CsH2PO3S (Cm)

CsH2PO3S was built from KH2PO3S (Cm) by replacing K by Cs.

VASP relaxed the cell in HSE06, with PBE PAW potentials (H, O, P, S, Cs_sv), a 520 eV cutoff, Gaussian smearing of 0.02 eV, 25% exact exchange screened at 0.2 1/Å, and energies, forces and stresses corrected to twice the k-points along each axis by r2SCAN's change. A copy was also relaxed with r2SCAN (VASP) and the machine-learned potential MACE-MPA-0.

Computing times, on virtual CPUs of a shared Intel Xeon server
Method | k-points | One run
HSE06 (VASP) | 4×4×3 | 8.8 min on 2 CPUs
r2SCAN (VASP) | 6×6×5 | 2.8 min on 1 CPU
TPSS (VASP) | 6×6×5 | 3.5 min on 1 CPU
MS0 (VASP) | 6×6×5 | 3.1 min on 1 CPU
r2SCAN50 (VASP) | 3×3×3 | 2.5 min on 2 CPUs
HSE06+BSE (VASP) | 6×6×4 | 18 min on 16 CPUs
MACE-MPA-0 | n/a | under 1 s on 1 CPU
One run is the wall time to compute the 8-atom cell from scratch, at fixed geometry with those k-points, plus any analysis of its bands, orbitals and charges, which differs between methods. Semilocal runs correct the energies, forces and stresses of HSE06 (VASP) for a coarse k-mesh, and a single run's time leaves them out. The time of a method with +BSE in its name includes its semilocal bands and screening, but not the run whose gap it borrows.

The formation energy's elemental references include orthorhombic P and the S8 molecule. The HSE06 k-mesh is coarse, which can put its gap about 0.05 eV off.

The crystal is monoclinic (Cm). Its primitive cell in POSCAR format:
CsH2PO3S
1.0
3.3933 -3.2533 0.0919
3.3933 3.2533 0.0919
-1.8392 0 6.2059
H O P S Cs
2 3 1 1 1
Direct
0.6299 0.032 0.4255
0.032 0.6299 0.4255
0.7251 0.7251 0.4875
0.5872 0.2084 0.357
0.2084 0.5872 0.357
0.5034 0.5034 0.4946
0.4563 0.4563 0.7822
0.0036 0.0036 0.9953

Property | HSE06 | r2SCAN | MACE-MPA-0
Band gap (eV) | 5.85 | 5.22 | n/a
Formation energy (eV/atom) | −1.621 | −1.666 | −1.656
Volume per atom (Å³) | 17.26 | 16.75 | 17.86
Bulk modulus (GPa) | n/a | n/a | 17
Harmonic-mean electron mass (m_e) | n/a | 0.434 | n/a
Shear modulus (GPa) | n/a | n/a | 9

r2SCAN50 typically makes a semiconductor's gap 2.2 eV too wide. The hybrid r2SCAN50 in the program VASP disagrees on the band gap, giving 8.59 eV. Excitons were added by the Bethe-Salpeter equation (HSE06+BSE, in VASP), on PBEsol bands moved rigidly to the gap of HSE06. In tests, such excitons' binding energies lay up to 35% above those of published calculations. The ions are held still. In a polar crystal their screening weakens the real binding, at times severalfold if it is well under 1 eV. The equation's k-mesh and limited bands can put its refractive index 5% off, or 10% near the absorption edge. HSE06's gap is often 1 to 3 eV too narrow in a wide-gap crystal, and about 1 eV in a thin film, which puts the excitons too low by as much, and an index up to 15% too high. In HSE06+BSE, the lowest direct exciton's binding energy is 1.24 eV, the lowest bright exciton's energy is 4.66 eV and the mean refractive index at 589 nm is 1.78. The binding energy counts from the smallest direct gap, and that exciton is bright.

At 0 K, PBEsol in the program Quantum ESPRESSO finds no imaginary vibration at the zone centre.